Monoclinic TaW2Ti5Mo from first principles

TaW2Ti5Mo was built from TaW2Mo6 (C2/m) by replacing 83.3% of the Mo by Ti in an ordered pattern.

The geometry is from r2SCAN (our DFT code, 500 eV cutoff) under symmetry constraints. Values from the hybrid HSE06 (our DFT code), PBEsol (our DFT code) and the machine-learned potential PET-OMAD-S follow a separate relaxation.

Computing times, on virtual CPUs of a shared AMD EPYC server
Method | k-points | One run
r2SCAN (our DFT code) | 8×8×7 | 4 min on 1 CPU
r2SCAN (VASP) | 8×8×7 | not given
PBEsol (our DFT code) | 8×8×7 | 2.6 min on 1 CPU
HSE06 (our DFT code) | 8×8×7 | 3.3 min on 16 CPUs
PET-OMAD-S | n/a | under 1 s on 1 CPU
One run is the wall time to compute the 9-atom cell from scratch, at fixed geometry with those k-points, plus any analysis of its bands, orbitals and charges, which differs between methods.

HSE06 tends to make a metal's bands too wide and its moments too large, so a GGA is often nearer to measurement. The density of states is a broadened average over interpolated bands, and can be 20% or more from the value at the Fermi level itself.

The crystal is monoclinic (Cm). Its primitive cell in fractional coordinates:
a, b, c = 6.997, 6.997, 5.334 Å; α, β, γ = 110.35°, 110.35°, 37.78°
Mo 0.217 0.217 0.0941
Ti 0.7816 0.7816 0.9165
Ti 0.3286 0.3286 0.6402
Ti 0.6705 0.6705 0.3384
Ti 0.4336 0.4336 0.2159
Ti 0.5551 0.5551 0.7609
Ta 0.0039 0.0039 0.0067
W 0.1106 0.1106 0.5646
W 0.8991 0.8991 0.4628

Method | Formation energy (eV/atom) | Volume per atom (Å³) | Bulk modulus (GPa) | Density of states within 0.4 eV of E_F (states/eV per atom)
r2SCAN | −0.019 | 16.53 | n/a | 1.24
HSE06 | 0.011 | 16.52 | n/a | 0.89
PBEsol | −0.034 | 16.07 | n/a | 1.32
PET-OMAD-S | −0.027 | 16.05 | 150 | n/a

It has no band gap in r2SCAN. It has none in HSE06 either.

At 0 K, PET-OMAD-S finds no imaginary vibration in a supercell of 72 atoms. Its r2SCAN energy of mixing from TaW2Mo6 and TaW2Ti6 in the C2/m structure is −35 meV/atom.